Relaxed structures: Hf5IrGa2

In Hf5IrGa2, one Hf atom in 20 (6-fold site) was replaced by Sc or Zr. All runs used one cell of 32 atoms, in which the atoms and the lattice relaxed.

Sc substituting for Hf (6-fold site) in Hf5IrGa2 (Fmmm), 1 in 20, relaxed in r2SCAN:
32
Lattice="3.4915 3.4915 -6.5429 3.4108 3.4108 6.4569 6.8816 -6.8816 0" pbc="T T T"
Hf 9.172 -1.15 -4.606
Hf 4.645 1.204 -4.557
Ir 10.349 -3.384 -3.299
Ir 6.939 0.027 -3.299
Hf 8.056 -2.266 -2.001
Hf 4.574 -1.208 -1.989
Hf 11.464 -1.235 -2.01
Hf 2.232 1.134 -1.989
Hf 9.087 1.142 -2.01
Hf 5.746 2.305 -2.018
Ga 4.336 0.896 -0.078
Ga 11.214 0.892 -0.125
Ga 7.781 2.583 -0.058
Ga 6.023 4.34 -0.058
Hf 6.884 -6.876 0.007
Ga 7.766 -4.321 -0.037
Hf 3.446 -3.439 0.007
Hf 10.331 -3.426 -0.033
Ga 6.002 -2.556 -0.037
Ga 2.567 -0.874 0.028
Ga 9.452 -0.87 -0.02
Hf 6.897 0.008 -0.033
Sc 8.026 -2.297 1.941
Hf 4.672 -1.106 1.941
Hf 11.559 -1.106 1.898
Hf 2.335 1.231 1.941
Hf 9.216 1.237 1.898
Hf 5.727 2.286 1.903
Ir 6.832 0.027 3.208
Ir 3.468 3.391 3.208
Hf 9.127 -1.195 4.472
Hf 4.596 1.155 4.514

Sc substituting for Hf (6-fold site) in Hf5IrGa2 (Fmmm), 1 in 20, relaxed in PBEsol:
32
Lattice="3.4475 3.4475 -6.4668 3.3942 3.3942 6.4098 6.838 -6.838 0" pbc="T T T"
Hf 10.286 -3.385 -6.455
Hf 6.872 0.029 -6.455
Hf 9.1 -1.157 -4.541
Hf 4.589 1.17 -4.493
Ir 10.272 -3.379 -3.251
Ir 6.878 0.015 -3.251
Hf 7.988 -2.269 -1.979
Hf 4.543 -1.182 -1.97
Hf 11.386 -1.214 -1.979
Hf 2.237 1.124 -1.97
Hf 9.043 1.129 -1.979
Hf 5.705 2.286 -1.99
Ga 4.309 0.89 -0.057
Ga 11.131 0.874 -0.088
Ga 7.717 -4.301 -0.029
Hf 10.257 -3.413 -0.024
Ga 5.956 -2.54 -0.029
Ga 2.542 -0.877 0.026
Ga 9.375 -0.882 -0.011
Hf 6.844 0 -0.024
Ga 7.723 2.549 -0.037
Ga 5.968 4.304 -0.037
Sc 7.967 -2.29 1.934
Hf 4.619 -1.106 1.937
Hf 11.448 -1.122 1.908
Hf 2.313 1.2 1.937
Hf 9.135 1.191 1.908
Hf 5.689 2.27 1.912
Ir 6.801 0.014 3.191
Ir 3.433 3.382 3.191
Hf 9.073 -1.184 4.44
Hf 4.567 1.148 4.48

Zr substituting for Hf (6-fold site) in Hf5IrGa2 (Fmmm), 1 in 20, relaxed in r2SCAN:
32
Lattice="3.4589 3.4589 -6.5098 3.425 3.425 6.4735 6.8957 -6.8957 0" pbc="T T T"
Hf 9.179 -1.165 -4.556
Hf 4.631 1.183 -4.55
Ir 10.343 -3.441 -3.265
Ir 6.903 -0.001 -3.265
Hf 8.066 -2.277 -1.971
Hf 4.598 -1.185 -1.975
Hf 11.485 -1.202 -1.989
Hf 9.141 1.142 -1.989
Hf 2.263 1.15 -1.975
Hf 5.711 2.263 -1.973
Ga 11.222 0.879 -0.053
Ga 7.778 -4.338 -0.01
Ga 6.006 -2.566 -0.01
Ga 2.561 -0.887 0.002
Ga 9.459 -0.884 -0.013
Hf 6.888 -0.006 -0.007
Ga 4.323 0.875 -0.019
Ga 7.769 2.553 -0.023
Hf 3.442 3.44 -0.007
Ga 6.001 4.321 -0.023
Zr 8.069 -2.275 1.941
Hf 11.533 -1.144 1.936
Hf 9.2 1.189 1.936
Hf 5.715 2.267 1.941
Hf 4.612 -1.164 1.957
Hf 2.284 1.164 1.957
Ir 6.855 0.013 3.239
Ir 3.461 3.407 3.239
Hf 9.161 -1.182 4.501
Hf 4.589 1.141 4.514
Hf 6.871 -0.022 6.457
Hf 3.426 3.423 6.457

Zr substituting for Hf (6-fold site) in Hf5IrGa2 (Fmmm), 1 in 20, relaxed in PBEsol:
32
Lattice="3.4303 3.4303 -6.4306 3.4101 3.4101 6.4089 6.8502 -6.8502 0" pbc="T T T"
Hf 9.122 -1.153 -4.488
Hf 4.586 1.161 -4.484
Ir 10.275 -3.421 -3.221
Ir 6.854 0 -3.221
Hf 8.003 -2.273 -1.952
Hf 4.568 -1.159 -1.957
Hf 11.409 -1.178 -1.964
Hf 2.266 1.143 -1.957
Hf 9.097 1.134 -1.964
Hf 5.686 2.26 -1.951
Ga 7.732 -4.314 -0.007
Ga 5.961 -2.544 -0.007
Ga 2.538 -0.887 -0.002
Ga 9.391 -0.884 -0.008
Hf 6.844 -0.005 0.001
Ga 4.303 0.877 -0.007
Ga 11.155 0.88 -0.035
Ga 7.725 2.533 -0.011
Hf 3.42 3.419 0.001
Ga 5.958 4.3 -0.011
Zr 8.006 -2.269 1.933
Hf 4.567 -1.156 1.945
Hf 11.439 -1.136 1.934
Hf 2.27 1.142 1.945
Hf 9.14 1.164 1.934
Hf 5.691 2.266 1.938
Ir 6.82 0.011 3.208
Ir 3.436 3.395 3.208
Hf 9.116 -1.159 4.448
Hf 4.556 1.131 4.46
Hf 6.834 -0.014 6.393
Hf 3.411 3.409 6.393
